Cubic YPb3S4 from first principles

This crystal was derived from YS (Fm-3m) by replacing 75% of the Y by Pb in an ordered pattern.

Method
We optimised the atoms and lattice with plane-wave PBEsol in VASP, keeping the symmetry. For comparison we relaxed it with the machine-learned potential PET-OMAD-S.

Computing times, on virtual CPUs of a shared server
Method | k-points | One run
PBEsol (VASP) | 7×7×7 | 62 s on 1 CPU
PET-OMAD-S | n/a | under 1 s on 1 CPU
One run is the wall time to compute the 8-atom cell from scratch, at fixed geometry with those k-points, plus any analysis of its bands, orbitals and charges, which differs between methods.

The formation energy's elemental references include the S8 molecule. The thermal expansion is from quasi-harmonic theory to first order, for the perfect crystal. Against 85 measured crystals, PBEsol's mean coefficient was typically 8% off in insulators and 12% in metals, mostly too low, and one time in ten a quarter off or more. The phonons were computed in supercells, with k-meshes of their own and a smearing of 0.3 eV. The learned potential's expansion is only a rough guide: typically 10% off PBEsol's, and at times a third or more. A metal's electrons add a small part, which the learned potential leaves out. The heat capacity is that of harmonic phonons and any free electrons at the static lattice, with the work of expansion. Against 97 measured crystals, PBEsol's heat capacity was typically 1.5% off, and one time in ten 5% or more.

Properties
Formation energy (eV/atom): PBEsol gives −0.844, PET-OMAD-S gives −0.884
Volume per atom (Å³): PBEsol gives 24.58, PET-OMAD-S gives 24.39
Mean linear thermal expansion coefficient at 300 K (10⁻⁶/K): PBEsol gives 19.5, PET-OMAD-S gives 20.7
Heat capacity at constant pressure at 300 K (J/(K·mol of atoms)): PBEsol gives 25.4, PET-OMAD-S gives 25.1

It has no band gap in PBEsol, and the states at the Fermi level are mainly Y d and Pb p.

Stability
At 0 K, PBEsol finds no imaginary vibration at the zone centre. Its PBEsol energy of mixing from YS and PbS in the Fm-3m structure is +106 meV/atom.

Structure
The crystal is cubic (Pm-3m). Its primitive cell in extended XYZ format, in Å:
8
Lattice="0 -5.815 0 -5.815 0 0 0 0 -5.815" pbc="T T T"
S 0 0 0
S -2.908 0 -2.908
S 0 -2.908 -2.908
S -2.908 -2.908 0
Pb -2.908 -2.908 -2.908
Pb 0 -2.908 0
Pb -2.908 0 0
Y 0 0 -2.908